Co5Pd3 (Pm)

The starting structure is that of Co (P6_3/mmc), with 3/8 of the Co replaced by Pd in one ordered arrangement.

Structure relaxed by PBEsol in the program VASP. Also run on that structure: r2SCAN (VASP). Relaxed separately: the machine-learned potential SevenNet-l3i5.

Computing times, on virtual CPUs of a shared server
Method | k-points | One run
PBEsol (VASP) | 9×15×5 | 4 min on 12 CPUs
r2SCAN (VASP) | 9×15×5 | 9.2 min on 16 CPUs
SevenNet-l3i5 | n/a | under 1 s on 1 CPU
One run is the wall time to compute the 8-atom cell from scratch, at fixed geometry with those k-points, plus any analysis of its bands, orbitals and charges, which differs between methods.

The density of states is a broadened average over interpolated bands, and can be 20% or more from the value at the Fermi level itself. The spins were started parallel, and another order may lie lower.

Monoclinic, Pm (No. 6), with a = 4.502 Å, b = 2.601 Å, c = 8.300 Å, β = 90.2°
Co 1a (0.833, 0, 0.894), 1a (0.830, 0, 0.360), 1b (0.673, 1/2, 0.131), 1b (0.337, 1/2, 0.358), 1a (0.158, 0, 0.136)
Pd 1b (0.671, 1/2, 0.620), 1b (0.330, 1/2, 0.890), 1a (0.168, 0, 0.611)

At 0 K, SevenNet-l3i5 finds no imaginary vibration in a supercell of 64 atoms. In PBEsol it is unstable against its elements.

Property | Method and value
Formation energy (eV/atom) | PBEsol gives 0.074, SevenNet-l3i5 gives 0.024
Spin moment per atom (μB) | PBEsol gives 1.20, r2SCAN gives 1.29
Volume per atom (Å³) | PBEsol gives 12.15, SevenNet-l3i5 gives 12.84
Bulk modulus (GPa) | SevenNet-l3i5 gives 196
Density of states at E_F (states/eV per atom) | PBEsol gives 0.88, r2SCAN gives 0.70

It has no band gap in PBEsol, and the states at the Fermi level are mainly Co d and Pd d.